Relaxed structures: Sr2LuBiO6

Biaxial strain was applied to Sr2LuBiO6 in the (010) plane. Positive strain is tensile. Indices refer to the conventional cell of the ordered crystal (C2/m). The atoms and the rest of the lattice relaxed, so that the only stress is the imposed one.

Sr2LuBiO6 (C2/m), relaxed in HSE06 (VASP):
{"group": "C2/m", "cell": {"a": 10.179, "b": 5.916, "c": 5.928, "beta": 125.18}, "sites": [["Bi", "2d", 0, 0.5, 0.5], ["Lu", "2a", 0, 0, 0], ["O", "4i", 0.2418, 0.5, 0.835], ["O", "8j", 0.0524, 0.2548, 0.3105], ["Sr", "4i", 0.2486, 0, 0.7335]]}

Sr2LuBiO6 (C2/m), -1.6% biaxial strain in the (010) plane, relaxed in HSE06 (VASP):
{"group": "C2/m", "cell": {"a": 10.016, "b": 5.983, "c": 5.833, "beta": 125.18}, "sites": [["Bi", "2d", 0, 0.5, 0.5], ["Lu", "2a", 0, 0, 0], ["O", "4i", 0.2422, 0.5, 0.8376], ["O", "8j", 0.0527, 0.2554, 0.3099], ["Sr", "4i", 0.2491, 0, 0.7328]]}

Sr2LuBiO6 (C2/m), -1.6% biaxial strain in the (010) plane, relaxed in PBEsol (VASP):
{"group": "C2/m", "cell": {"a": 10.001, "b": 5.97, "c": 5.829, "beta": 125.23}, "sites": [["Bi", "2d", 0, 0.5, 0.5], ["Lu", "2a", 0, 0, 0], ["O", "4i", 0.2448, 0.5, 0.8429], ["O", "8j", 0.0547, 0.2529, 0.3096], ["Sr", "4i", 0.2491, 0, 0.732]]}

Sr2LuBiO6 (C2/m), -1.6% biaxial strain in the (010) plane, relaxed in r2SCAN (VASP):
{"group": "C2/m", "cell": {"a": 10.039, "b": 5.988, "c": 5.852, "beta": 125.26}, "sites": [["Bi", "2d", 0, 0.5, 0.5], ["Lu", "2a", 0, 0, 0], ["O", "4i", 0.2439, 0.5, 0.8388], ["O", "8j", 0.0525, 0.2539, 0.3083], ["Sr", "4i", 0.2491, 0, 0.7336]]}

Sr2LuBiO6 (C2/m), -0.8% biaxial strain in the (010) plane, relaxed in HSE06 (VASP):
{"group": "C2/m", "cell": {"a": 10.098, "b": 5.949, "c": 5.88, "beta": 125.18}, "sites": [["Bi", "2d", 0, 0.5, 0.5], ["Lu", "2a", 0, 0, 0], ["O", "4i", 0.242, 0.5, 0.8363], ["O", "8j", 0.0526, 0.2551, 0.3102], ["Sr", "4i", 0.2488, 0, 0.7332]]}

Sr2LuBiO6 (C2/m), -0.8% biaxial strain in the (010) plane, relaxed in PBEsol (VASP):
{"group": "C2/m", "cell": {"a": 10.082, "b": 5.935, "c": 5.877, "beta": 125.23}, "sites": [["Bi", "2d", 0, 0.5, 0.5], ["Lu", "2a", 0, 0, 0], ["O", "4i", 0.2447, 0.5, 0.8417], ["O", "8j", 0.0547, 0.2527, 0.3099], ["Sr", "4i", 0.249, 0, 0.7325]]}

Sr2LuBiO6 (C2/m), -0.8% biaxial strain in the (010) plane, relaxed in r2SCAN (VASP):
{"group": "C2/m", "cell": {"a": 10.12, "b": 5.955, "c": 5.9, "beta": 125.26}, "sites": [["Bi", "2d", 0, 0.5, 0.5], ["Lu", "2a", 0, 0, 0], ["O", "4i", 0.2438, 0.5, 0.8377], ["O", "8j", 0.0524, 0.2536, 0.3085], ["Sr", "4i", 0.249, 0, 0.7341]]}

Sr2LuBiO6 (C2/m), +0.8% biaxial strain in the (010) plane, relaxed in HSE06 (VASP):
{"group": "C2/m", "cell": {"a": 10.26, "b": 5.884, "c": 5.975, "beta": 125.18}, "sites": [["Bi", "2d", 0, 0.5, 0.5], ["Lu", "2a", 0, 0, 0], ["O", "4i", 0.2415, 0.5, 0.8336], ["O", "8j", 0.0523, 0.2545, 0.3108], ["Sr", "4i", 0.2482, 0, 0.7335]]}

Sr2LuBiO6 (C2/m), +0.8% biaxial strain in the (010) plane, relaxed in PBEsol (VASP):
{"group": "C2/m", "cell": {"a": 10.245, "b": 5.867, "c": 5.971, "beta": 125.23}, "sites": [["Bi", "2d", 0, 0.5, 0.5], ["Lu", "2a", 0, 0, 0], ["O", "4i", 0.2445, 0.5, 0.8394], ["O", "8j", 0.0547, 0.2522, 0.3104], ["Sr", "4i", 0.2486, 0, 0.733]]}

Sr2LuBiO6 (C2/m), +0.8% biaxial strain in the (010) plane, relaxed in r2SCAN (VASP):
{"group": "C2/m", "cell": {"a": 10.284, "b": 5.889, "c": 5.995, "beta": 125.26}, "sites": [["Bi", "2d", 0, 0.5, 0.5], ["Lu", "2a", 0, 0, 0], ["O", "4i", 0.2435, 0.5, 0.8353], ["O", "8j", 0.0522, 0.2531, 0.309], ["Sr", "4i", 0.2485, 0, 0.7346]]}

Sr2LuBiO6 (C2/m), +1.6% biaxial strain in the (010) plane, relaxed in HSE06 (VASP):
{"group": "C2/m", "cell": {"a": 10.342, "b": 5.852, "c": 6.023, "beta": 125.18}, "sites": [["Bi", "2d", 0, 0.5, 0.5], ["Lu", "2a", 0, 0, 0], ["O", "4i", 0.2413, 0.5, 0.8322], ["O", "8j", 0.0521, 0.2541, 0.311], ["Sr", "4i", 0.2478, 0, 0.7334]]}

Sr2LuBiO6 (C2/m), +1.6% biaxial strain in the (010) plane, relaxed in PBEsol (VASP):
{"group": "C2/m", "cell": {"a": 10.326, "b": 5.835, "c": 6.019, "beta": 125.23}, "sites": [["Bi", "2d", 0, 0.5, 0.5], ["Lu", "2a", 0, 0, 0], ["O", "4i", 0.2443, 0.5, 0.8381], ["O", "8j", 0.0546, 0.2519, 0.3106], ["Sr", "4i", 0.2483, 0, 0.733]]}

Sr2LuBiO6 (C2/m), +1.6% biaxial strain in the (010) plane, relaxed in r2SCAN (VASP):
{"group": "C2/m", "cell": {"a": 10.365, "b": 5.857, "c": 6.043, "beta": 125.26}, "sites": [["Bi", "2d", 0, 0.5, 0.5], ["Lu", "2a", 0, 0, 0], ["O", "4i", 0.2434, 0.5, 0.834], ["O", "8j", 0.0521, 0.2528, 0.3092], ["Sr", "4i", 0.2482, 0, 0.7346]]}

Sr2LuBiO6 (C2/m), +1.6% biaxial strain in the (010) plane, other dimensions held, relaxed in HSE06 (VASP):
{"group": "C2/m", "cell": {"a": 10.342, "b": 5.916, "c": 6.023, "beta": 125.18}, "sites": [["Bi", "2d", 0, 0.5, 0.5], ["Lu", "2a", 0, 0, 0], ["O", "4i", 0.2412, 0.5, 0.832], ["O", "8j", 0.0517, 0.2546, 0.3105], ["Sr", "4i", 0.248, 0, 0.7328]]}

Sr2LuBiO6 (C2/m), +1.6% biaxial strain in the (010) plane, other dimensions held, relaxed in PBEsol (VASP):
{"group": "C2/m", "cell": {"a": 10.326, "b": 5.901, "c": 6.019, "beta": 125.23}, "sites": [["Bi", "2d", 0, 0.5, 0.5], ["Lu", "2a", 0, 0, 0], ["O", "4i", 0.2443, 0.5, 0.8381], ["O", "8j", 0.0542, 0.2522, 0.3101], ["Sr", "4i", 0.2485, 0, 0.7323]]}

Sr2LuBiO6 (C2/m), +1.6% biaxial strain in the (010) plane, other dimensions held, relaxed in r2SCAN (VASP):
{"group": "C2/m", "cell": {"a": 10.365, "b": 5.922, "c": 6.043, "beta": 125.26}, "sites": [["Bi", "2d", 0, 0.5, 0.5], ["Lu", "2a", 0, 0, 0], ["O", "4i", 0.2434, 0.5, 0.8339], ["O", "8j", 0.0517, 0.2531, 0.3087], ["Sr", "4i", 0.2483, 0, 0.7339]]}
